Relaxed structures: Al

Films of Al with (001) faces were cut to different thicknesses. Each has the bulk's composition, and bare surfaces. The in-plane lattice was held at the bulk's, and all atoms relaxed.

The (001) surface of Al (Fm-3m), 4.0 Å film, relaxed in PBE (GPAW):
2
Lattice="2.8582 0 0 0 2.8582 0 0 0 15.0186" pbc="T T F"
Al 1.429 1.429 6.437
Al 0 0 8.581

The (001) surface of Al (Fm-3m), 16.1 Å film, relaxed in PBE (GPAW):
8
Lattice="2.8582 0 0 0 2.8582 0 0 0 27.1301" pbc="T T F"
Al 1.429 1.429 6.499
Al 0 0 8.545
Al 1.429 1.429 10.556
Al 0 0 12.559
Al 1.429 1.429 14.571
Al 0 0 16.574
Al 1.429 1.429 18.585
Al 0 0 20.631

The (001) surface of Al (Fm-3m), 22.2 Å film, relaxed in PBE (GPAW):
11
Lattice="2.8582 0 0 0 2.8582 0 0 0 33.1859" pbc="T T F"
Al 1.429 1.429 6.472
Al 0 0 8.528
Al 1.429 1.429 10.552
Al 0 0 12.574
Al 1.429 1.429 14.583
Al 0 0 16.593
Al 1.429 1.429 18.603
Al 0 0 20.612
Al 1.429 1.429 22.634
Al 0 0 24.658
Al 1.429 1.429 26.714
